Computed properties of Sc4GaAlN6 (Amm2)

This crystal was derived from Sc4InAlN6 (Amm2; itself made from ScN by substitution) by replacing In by Ga.

How was it computed?
Our DFT code relaxed the cell in HSE06, with our DFT code's soft PAW datasets, plane waves to 420 eV, Gaussian smearing of 0.02 eV. A copy was also relaxed with r2SCAN (our DFT code) and the machine-learned potential PET-OMat-S.

Computing times, on virtual CPUs of a shared AMD EPYC server
Method | k-points | One run
HSE06 (our DFT code) | 6×6×6 | 67 s on 4 CPUs
r2SCAN (our DFT code) | 6×6×6 | 57 s on 1 CPU
r2SCAN+rVV10 (VASP) | 6×6×6 | not given
TM (VASP) | 6×6×6 | not given
DSH (our DFT code) | 3×3×3 | 49 s on 1 CPU
PET-OMat-S | n/a | under 1 s on 1 CPU
One run is the wall time to compute the 12-atom cell from scratch, at fixed geometry with those k-points, plus any analysis of its bands, orbitals and charges, which differs between methods. One run of DSH (our DFT code) leaves out the run for its permittivity.

What does the calculation predict?
Property | HSE06 | r2SCAN | PET-OMat-S
Band gap (eV) | 1.66 | 0.99 | n/a
Formation energy (eV/atom) | −1.538 | −1.633 | −1.441
Volume per atom (Å³) | 10.59 | 10.67 | 10.88
Harmonic-mean electron mass (m_e) | n/a | 0.340 | n/a
Harmonic-mean hole mass (m_e) | n/a | 0.35 | n/a
Highest TO phonon at Γ (cm⁻¹) | n/a | n/a | 625

In HSE06 the gap is indirect. Local-orbital PBEsol in the program SIESTA disagrees on the band gap, giving 0.48 eV. PBEsol in our DFT code disagrees on the band gap, giving 0.49 eV.

What is known of its stability?
At 0 K, PBEsol in our DFT code finds no imaginary vibration at the zone centre, though PET-OMat-S finds it unstable, with imaginary vibration at the zone centre (down to 74i cm⁻¹).

Where are the atoms?
The crystal is orthorhombic (Amm2). Its primitive cell in POSCAR format:
Sc4GaAlN6
1.0
4.4087 0 0
0 2.1985 6.5578
0 -2.1985 6.5578
N Al Sc Ga
6 1 4 1
Direct
0.5 0.3326 0.3326
0 0.8422 0.8422
0.5 0.6673 0.6673
0 0.5043 0.5043
0 0.158 0.158
0.5 0.0005 0.0005
0 0.0009 0.0009
0.5 0.5018 0.5018
0 0.3333 0.3333
0.5 0.1642 0.1642
0.5 0.8341 0.8341
0 0.6608 0.6608